Triclinic C10H8Cl2AgI2N2 from first principles

C10H8Cl2AgI2N2 was derived from C10H8Cl2CuI2N2 (P-1) by replacing Cu by Ag.

The geometry is from r2SCAN+D3(BJ) (our DFT code, 500 eV cutoff) under symmetry constraints.

Computing times, on virtual CPUs of a shared AMD EPYC server
Method | k-points | One run
r2SCAN+D3(BJ) (our DFT code) | 8×4×3 | 2.9 min on 1 CPU
r2SCAN+D3(BJ) (VASP) | 8×4×3 | not given
r2SCAN+D3(BJ)-ATM (our DFT code) | 8×4×3 | 71 s on 2 CPUs
HSE06+D3(BJ) (our DFT code) | 8×4×3 | 2.2 min on 6 CPUs
One run is the wall time to compute the 25-atom cell from scratch, at fixed geometry with those k-points, plus any analysis of its bands, orbitals and charges, which differs between methods.

The formation energy's elemental references include diamond-cubic C and the I2 molecule. The density of states is a broadened average over interpolated bands, and can be 20% or more from the value at the Fermi level itself. A review of the runs doubts the band gap and density of states, as a missing or small moment may come from starting with too little spin, or none.

data_C10H8Cl2AgI2N2
_symmetry_space_group_name_H-M 'P-1'
_symmetry_Int_Tables_number 2
_cell_length_a 4.035
_cell_length_b 8.426
_cell_length_c 10.216
_cell_angle_alpha 93.42
_cell_angle_beta 92.95
_cell_angle_gamma 98.73
loop_
_atom_site_label
_atom_site_fract_x
_atom_site_fract_y
_atom_site_fract_z
H1 0.727 0.5381 0.2194
H2 0.5808 0.01 0.1097
H3 0.3584 0.0565 0.3274
H4 0.6682 0.1647 0.5162
C1 0.3515 0.3458 0.7617
C2 0.3352 0.2306 0.854
C3 0.4338 0.0831 0.8215
C4 0.5547 0.056 0.6989
C5 0.5684 0.1765 0.612
N1 0.4654 0.3167 0.6435
Cl1 0.0411 0.3338 0.3582
Ag1 0.5 0.5 0.5
I1 0.1851 0.2812 0.0436

Property | r2SCAN+D3(BJ)
Formation energy (eV/atom) | −0.085
Volume per atom (Å³) | 13.68
Density of states within 0.4 eV of E_F (states/eV per atom) | 0.11

It has no band gap in r2SCAN+D3(BJ), and the states at the Fermi level are mainly Ag d and Cl p. It has none in HSE06+D3(BJ) either.